Relaxed structures: Rb2ZrCl6

In Rb2ZrCl6, every Zr atom was replaced by Ti, Sn or Hf. Each began in the structure of Rb2ZrCl6, and the atoms and the lattice relaxed within its symmetry.

Rb2ZrCl6 (R-3), relaxed in PBEsol (our DFT code):
{"group": "R-3", "cell": {"a": 7.155, "c": 17.517}, "sites": [["Cl", "18f", 0.0096, 0.4987, 0.7477], ["Rb", "6c", 0, 0, 0.25], ["Zr", "3a", 0, 0, 0]]}

Rb2ZrCl6 (R-3), relaxed in BLYP (VASP):
{"group": "R-3", "cell": {"a": 7.557, "c": 18.501}, "sites": [["Cl", "18f", 0.0204, 0.503, 0.745], ["Rb", "6c", 0, 0, 0.2501], ["Zr", "3a", 0, 0, 0]]}

Rb2ZrCl6 (R-3), relaxed in r2SCAN (our DFT code):
{"group": "R-3", "cell": {"a": 7.225, "c": 17.692}, "sites": [["Cl", "18f", 0.0107, 0.5005, 0.7473], ["Rb", "6c", 0, 0, 0.25], ["Zr", "3a", 0, 0, 0]]}

Rb2ZrCl6 (R-3), relaxed in HSE06 (VASP):
{"group": "R-3", "cell": {"a": 7.319, "c": 17.937}, "sites": [["Cl", "18f", 0.0159, 0.503, 0.746], ["Rb", "6c", 0, 0, 0.25], ["Zr", "3a", 0, 0, 0]]}

Rb2TiCl6 (Fm-3m), relaxed in BLYP (VASP):
{"group": "Fm-3m", "cell": {"a": 10.465}, "sites": [["Cl", "24e", 0, 0, 0.2282], ["Rb", "8c", 0.25, 0.25, 0.25], ["Ti", "4a", 0, 0, 0]]}

Rb2SnCl6 (R-3), relaxed in PBEsol (our DFT code):
{"group": "R-3", "cell": {"a": 7.146, "c": 17.492}, "sites": [["Cl", "18f", 0.0107, 0.4993, 0.7474], ["Rb", "6c", 0, 0, 0.25], ["Sn", "3a", 0, 0, 0]]}

Rb2SnCl6 (R-3), relaxed in BLYP (VASP):
{"group": "R-3", "cell": {"a": 7.663, "c": 18.206}, "sites": [["Cl", "18f", 0.028, 0.4714, 0.746], ["Rb", "6c", 0, 0, 0.2518], ["Sn", "3a", 0, 0, 0]]}

Rb2SnCl6 (R-3), relaxed in r2SCAN (our DFT code):
{"group": "R-3", "cell": {"a": 7.197, "c": 17.633}, "sites": [["Cl", "18f", 0.0126, 0.5047, 0.7468], ["Rb", "6c", 0, 0, 0.25], ["Sn", "3a", 0, 0, 0]]}

Rb2SnCl6 (R-3), relaxed in HSE06 (VASP):
{"group": "R-3", "cell": {"a": 7.298, "c": 17.876}, "sites": [["Cl", "18f", 0.0181, 0.5019, 0.7455], ["Rb", "6c", 0, 0, 0.25], ["Sn", "3a", 0, 0, 0]]}

Rb2HfCl6 (R-3), relaxed in BLYP (VASP):
{"group": "R-3", "cell": {"a": 7.538, "c": 18.427}, "sites": [["Cl", "18f", 0.0224, 0.5029, 0.7446], ["Hf", "3a", 0, 0, 0], ["Rb", "6c", 0, 0, 0.2501]]}

Rb2HfCl6 (R-3), relaxed in HSE06 (VASP):
{"group": "R-3", "cell": {"a": 7.296, "c": 17.883}, "sites": [["Cl", "18f", 0.0177, 0.5049, 0.7455], ["Hf", "3a", 0, 0, 0], ["Rb", "6c", 0, 0, 0.25]]}

Rb2TiCl6 (R-3), held on the lattice of Rb2ZrCl6, relaxed in PBEsol (our DFT code):
{"group": "R-3", "cell": {"a": 7.156, "c": 17.515}, "sites": [["Cl", "18f", 0.0249, 0.5101, 0.7438], ["Rb", "6c", 0, 0, 0.25], ["Ti", "3a", 0, 0, 0]]}

Rb2TiCl6 (R-3), held on the lattice of Rb2ZrCl6, relaxed in BLYP (VASP):
{"group": "R-3", "cell": {"a": 7.797, "c": 18.032}, "sites": [["Cl", "18f", 0.0504, 0.5798, 0.7431], ["Rb", "6c", 0, 0, 0.2502], ["Ti", "3a", 0, 0, 0]]}

Rb2TiCl6 (R-3), held on the lattice of Rb2ZrCl6, relaxed in r2SCAN (our DFT code):
{"group": "R-3", "cell": {"a": 7.226, "c": 17.692}, "sites": [["Cl", "18f", 0.0259, 0.5135, 0.7436], ["Rb", "6c", 0, 0, 0.25], ["Ti", "3a", 0, 0, 0]]}

Rb2TiCl6 (R-3), held on the lattice of Rb2ZrCl6, relaxed in HSE06 (VASP):
{"group": "R-3", "cell": {"a": 7.324, "c": 17.933}, "sites": [["Cl", "18f", 0.0317, 0.5238, 0.7421], ["Rb", "6c", 0, 0, 0.25], ["Ti", "3a", 0, 0, 0]]}
